Relaxed structures: Sn4SeTe3

One point defect at a time was put into Sn4SeTe3: Sn-on-Se antisite; Te-on-Se antisite; Te vacancy (site 3 of 3). The perfect cell has 32 atoms. Its lattice was held, and the atoms relaxed.

Sn4SeTe3 (P2/c), relaxed in r2SCAN:
{"group": "P2/c", "cell": {"a": 7.686, "b": 8.878, "c": 7.697, "beta": 109.44}, "sites": [["Se", "2f", 0.5, 0.3721, 0.75], ["Sn", "4g", 0.2557, 0.1342, 0.509], ["Sn", "4g", 0.2614, 0.3789, 0.9953], ["Te", "2e", 0, 0.1271, 0.75], ["Te", "2e", 0, 0.3751, 0.25], ["Te", "2f", 0.5, 0.1254, 0.25]]}

A neutral Sn-on-Se antisite in Sn4SeTe3 (P2/c), 32-atom cell, relaxed in r2SCAN (doubtful: the cells may differ in a second way, such as a distortion that only some of them made, so their differences needn't come from the stated change):
32
Lattice="5.1239 0 7.2585 -7.6855 8.8777 -0.0005 -7.6855 -8.8777 -0.0005" pbc="T T T"
Sn -13.471 -1.062 0
Sn -9.8 -3.383 0.056
Sn -5.589 3.497 0.064
Te -8.326 -5.617 1.814
Se -4.545 -3.457 1.826
Te -0.64 -1.239 1.815
Te -8.326 -1.083 1.814
Te -12.19 1.052 1.829
Te -4.462 1.052 1.799
Te -8.326 3.273 1.814
Se -4.422 5.421 1.803
Sn -3.377 -5.38 3.564
Sn -6.852 -3.383 3.572
Sn -10.848 -1.08 3.631
Sn -3.18 -1.062 3.628
Sn -3.345 3.446 3.631
Sn -7.058 5.555 3.631
Sn -7.029 1.194 3.676
Sn 0.7 1.277 3.71
Sn -5.764 -5.53 5.443
Te -1.884 -3.395 5.414
Te -5.764 -1.159 5.443
Te 1.922 -1.188 5.444
Te -1.946 1.029 5.435
Se -5.764 3.195 5.443
Te -9.582 1.029 5.452
Te -1.958 5.483 5.473
Sn -4.499 1.194 7.211
Sn 3.143 1.277 7.178
Sn -0.497 -5.431 7.256
Sn -0.679 -1.08 7.255
Sn -4.47 5.555 7.255

A neutral Sn-on-Se antisite in Sn4SeTe3 (P2/c), 32-atom cell, relaxed in PBEsol:
32
Lattice="5.0594 0 7.1676 -7.592 8.7657 0.0018 -7.592 -8.7657 0.0018" pbc="T T T"
Sn -9.654 -3.355 0.041
Sn -13.289 -1.121 0.034
Sn -5.696 -1.146 0.037
Sn -5.555 3.376 0.035
Sn -9.535 5.442 0.009
Te -8.225 -5.498 1.794
Se -4.457 -3.317 1.785
Te -0.633 -1.179 1.792
Te -8.225 -1.025 1.794
Te -12.038 1.067 1.798
Te -4.412 1.067 1.791
Te -8.225 3.272 1.794
Se -4.401 5.449 1.802
Sn -6.797 -3.355 3.547
Sn -3.304 -5.39 3.551
Sn -10.754 -1.146 3.552
Sn -3.162 -1.121 3.554
Sn -6.946 1.161 3.626
Sn -3.285 3.358 3.605
Sn -6.916 5.442 3.579
Sn 0.671 1.217 3.66
Sn -5.695 -5.455 5.378
Te -1.883 -3.318 5.365
Te -5.695 -1.097 5.378
Te 1.897 -1.127 5.376
Te -9.471 1.068 5.386
Te -1.92 1.068 5.37
Se -5.695 3.247 5.378
Te -1.916 5.447 5.389
Sn -0.514 -5.407 7.149
Sn -4.445 1.161 7.13
Sn 3.122 1.217 7.092

A neutral Te-on-Se antisite in Sn4SeTe3 (P2/c), 32-atom cell, relaxed in r2SCAN (doubtful: the cells may differ in a second way, such as a distortion that only some of them made, so their differences needn't come from the stated change):
32
Lattice="5.1239 0 7.2585 -7.6855 8.8777 -0.0005 -7.6855 -8.8777 -0.0005" pbc="T T T"
Sn -1.892 1.017 0.021
Sn -9.707 -3.391 0.065
Sn -13.385 -1.28 0.101
Sn -5.703 -1.26 0.096
Te -8.326 -5.468 1.814
Se -4.519 -3.194 1.826
Te -0.64 -1.106 1.815
Te -8.326 -0.957 1.814
Te -12.176 1.194 1.812
Te -4.476 1.194 1.816
Te -8.326 3.415 1.814
Se -4.447 5.684 1.803
Sn -10.949 -1.26 3.532
Sn -3.267 -1.28 3.527
Sn -3.193 -5.604 3.644
Sn -6.945 -3.391 3.563
Sn 0.611 1.017 3.608
Sn -7.035 1.089 3.651
Sn -3.258 3.287 3.681
Sn -6.96 5.399 3.699
Te -5.764 -5.468 5.443
Te -1.907 -3.246 5.44
Te -5.764 -1.023 5.443
Te 1.922 -1.034 5.444
Te -1.929 1.204 5.436
Se -5.764 3.457 5.443
Te -1.935 5.631 5.447
Te -9.599 1.204 5.45
Sn -0.584 -5.59 7.206
Sn -4.493 1.089 7.235
Sn -0.65 3.273 7.243
Sn -4.568 5.399 7.187

A neutral Te-on-Se antisite in Sn4SeTe3 (P2/c), 32-atom cell, relaxed in PBEsol:
32
Lattice="5.0594 0 7.1676 -7.592 8.7657 0.0018 -7.592 -8.7657 0.0018" pbc="T T T"
Sn -1.869 1.081 0.006
Sn -5.661 3.341 0.036
Sn -9.569 -3.274 0.084
Sn -13.258 -1.174 0.057
Sn -5.67 -1.158 0.054
Te -8.225 -5.474 1.794
Se -4.434 -3.281 1.79
Te -0.633 -1.18 1.792
Te -8.225 -1.002 1.794
Te -12.025 1.099 1.794
Te -4.426 1.099 1.795
Te -8.225 3.291 1.794
Se -4.425 5.485 1.796
Sn -6.882 -3.274 3.505
Sn -10.781 -1.158 3.535
Sn -3.192 -1.174 3.531
Sn -3.197 -5.425 3.55
Sn 0.603 1.081 3.578
Sn -3.263 3.338 3.598
Sn -6.844 5.405 3.594
Sn -6.929 1.171 3.658
Te -5.695 -5.475 5.378
Te -1.899 -3.284 5.381
Te -5.695 -1.087 5.378
Te 1.897 -1.095 5.376
Te -9.489 1.1 5.382
Te -1.902 1.1 5.374
Se -5.695 3.293 5.378
Te -1.9 5.482 5.373
Sn -4.462 1.171 7.098
Sn -0.536 -5.428 7.156
Sn -4.547 5.405 7.162

A neutral Te vacancy (site 3 of 3) in Sn4SeTe3 (P2/c), 32-atom cell, relaxed in r2SCAN:
31
Lattice="5.1239 0 7.2585 -7.6855 8.8777 -0.0005 -7.6855 -8.8777 -0.0005" pbc="T T T"
Sn -9.972 -3.406 0.066
Sn -5.812 -1.148 0.055
Sn -9.854 5.447 0.057
Se -4.433 -3.251 1.779
Te -12.231 1.057 1.81
Te -8.333 -5.517 1.875
Te -8.346 -1.107 1.858
Te -4.492 1.143 1.881
Te -8.361 3.306 1.899
Se -4.363 5.514 1.963
Te -0.902 -1.08 2.125
Sn -11.04 -1.272 3.545
Sn -3.492 -1.319 3.483
Sn -3.349 -5.7 3.694
Sn -7.169 -3.203 3.708
Sn -7.176 0.986 3.694
Sn 0.451 1.133 3.733
Sn -7.214 5.511 3.709
Sn -3.341 3.528 3.762
Te -1.94 -3.318 5.493
Sn -5.786 -1.105 5.505
Te 1.937 -1.1 5.501
Te -9.631 1.127 5.489
Te -1.858 5.671 5.523
Se -5.778 -5.551 5.645
Te -1.904 1.167 5.59
Se -5.739 3.415 5.593
Sn -0.739 -5.618 7.229
Sn -4.762 1.196 7.174
Sn 3.028 1.247 7.247
Sn -0.68 3.344 7.239

A neutral Te vacancy (site 3 of 3) in Sn4SeTe3 (P2/c), 32-atom cell, relaxed in PBEsol:
31
Lattice="5.0594 0 7.1676 -7.592 8.7657 0.0018 -7.592 -8.7657 0.0018" pbc="T T T"
Sn -2.011 1.197 0.006
Sn -5.7 3.337 0.003
Sn -9.804 -3.32 0.074
Sn -5.732 -1.157 0.086
Sn -9.69 5.404 0.087
Te -8.244 -5.441 1.842
Se -4.451 -3.262 1.785
Te -8.272 -1.098 1.832
Te -12.114 1.033 1.777
Te -4.466 1.143 1.847
Te -8.272 3.249 1.837
Se -4.369 5.41 1.915
Te -0.913 -1.073 2.041
Sn -10.874 -1.222 3.527
Sn -3.337 -5.589 3.636
Sn -3.441 -1.23 3.564
Sn -6.982 -3.228 3.665
Sn -7.028 1.039 3.691
Sn 0.502 1.154 3.703
Sn -3.286 3.464 3.71
Sn -7.054 5.433 3.652
Te -1.949 -3.283 5.417
Te 1.886 -1.092 5.42
Te -9.542 1.088 5.407
Se -5.747 -5.482 5.477
Sn -5.872 -1.094 5.516
Te -1.924 1.105 5.489
Se -5.722 3.344 5.46
Te -1.862 5.609 5.465
Sn -0.656 -5.503 7.148
Sn -4.648 1.15 7.107
